Relaxed structures: AgScBi2O7

In AgScBi2O7 at 2.5 GPa, every Sc atom was replaced by In or Tl. Each began in the structure of AgScBi2O7, and the atoms and the lattice relaxed at 2.5 GPa within its symmetry.

AgScBi2O7 (I-4m2), at 2.5 GPa, relaxed in PBEsol:
{"group": "I-4m2", "cell": {"a": 3.986, "c": 20.318}, "sites": [["Ag", "2d", 0, 0.5, 0.75], ["Bi", "4e", 0, 0, 0.3938], ["O", "2b", 0, 0, 0.5], ["O", "4e", 0, 0, 0.2946], ["O", "4f", 0, 0.5, 0.0703], ["O", "4f", 0, 0.5, 0.5718], ["Sc", "2a", 0, 0, 0]]}

AgInBi2O7 (I-4m2), at 2.5 GPa, relaxed in PBEsol:
{"group": "I-4m2", "cell": {"a": 4.123, "c": 18.671}, "sites": [["Ag", "2d", 0, 0.5, 0.75], ["Bi", "4e", 0, 0, 0.388], ["In", "2a", 0, 0, 0], ["O", "2b", 0, 0, 0.5], ["O", "4e", 0, 0, 0.277], ["O", "4f", 0, 0.5, 0.0766], ["O", "4f", 0, 0.5, 0.5808]]}

AgTlBi2O7 (I-4m2), at 2.5 GPa, relaxed in PBEsol:
{"group": "I-4m2", "cell": {"a": 4.18, "c": 18.195}, "sites": [["Ag", "2d", 0, 0.5, 0.75], ["Bi", "4e", 0, 0, 0.3859], ["O", "2b", 0, 0, 0.5], ["O", "4e", 0, 0, 0.2717], ["O", "4f", 0, 0.5, 0.0833], ["O", "4f", 0, 0.5, 0.5923], ["Tl", "2a", 0, 0, 0]]}
